Cubic TiMnFeGa from first principles

This crystal was built from VMnFeGa (F-43m) by rearranging the Mn and Fe atoms into a pattern of space group P-43m, then replacing V by Ti.

Structure relaxed by r2SCAN in our DFT code. Relaxed separately: PBEsol (our DFT code) and the machine-learned potential MACE-MPA-0.

Computing times, on virtual CPUs of a shared AMD EPYC server
Method | k-points | One run
r2SCAN (our DFT code) | 6×6×6 | 1.9 min on 2 CPUs
r2SCAN (GPAW) | 6×6×6 | not given
PBEsol (our DFT code) | 6×6×6 | 2.5 min on 1 CPU
MACE-MPA-0 | n/a | under 1 s on 1 CPU
PBEsol+DMFT (w2dynamics) | 6×6×6 | not given
One run is the wall time to compute the 16-atom cell from scratch, at fixed geometry with those k-points, plus any analysis of its bands, orbitals and charges, which differs between methods. DMFT's k-points and times are for primitive cells, which can have fewer atoms, and one run covers its bands and all the iterations of its loop.

r2SCAN tends to overstate a metal's moments. The formation energy's elemental references include antiferromagnetic fcc Mn. The spins were started parallel, and another order may lie lower.

Property | Method and value
Formation energy (eV/atom) | PBEsol gives −0.356, MACE-MPA-0 gives −0.316
Spin moment per atom (μB) | PBEsol gives 0.48
Volume per atom (Å³) | PBEsol gives 12.22, MACE-MPA-0 gives 12.96
Bulk modulus (GPa) | MACE-MPA-0 gives 135

r2SCAN-L in the program VASP has no result, as it failed a test of convergence. The hybrid HISS in our DFT code has no result, as its electronic state failed the program's own checks. Dynamical mean-field theory (PBEsol+DMFT in w2dynamics; U = 6.6 eV and J = 0.82 eV on Fe d; U = 6 eV and J = 0.76 eV on Mn d; U = 3.7 eV and J = 0.57 eV on Ti d) describes the paramagnet at 600 K. Such results depend on U and J. The paramagnet is a metal whose carriers scatter strongly off the large moments of Mn, so no mass enhancement is given. It has unscreened d moments of up to 2.4 μB.

At 0 K, PBEsol finds no imaginary vibration at the zone centre.

The crystal is cubic (P-43m). Its primitive cell in extended XYZ format, in Å:
16
Lattice="-3.4814 -4.9235 0 -3.4814 2.4617 4.2639 -3.4814 2.4617 -4.2639" pbc="T T T"
Ti -3.511 -4.839 0
Ti -6.873 -2.462 0
Ti -3.511 -1.273 -2.059
Ti -3.511 -1.273 2.059
Mn -4.352 1.231 2.132
Mn -4.352 1.231 -2.132
Mn -7.833 0 0
Mn -6.092 2.462 0
Fe -4.352 -2.462 0
Fe -6.092 -1.231 -2.132
Fe -6.092 -1.231 2.132
Fe -2.611 0 0
Ga -5.215 -0.019 0
Ga -1.761 -2.462 0
Ga -5.215 -3.683 2.115
Ga -5.215 -3.683 -2.115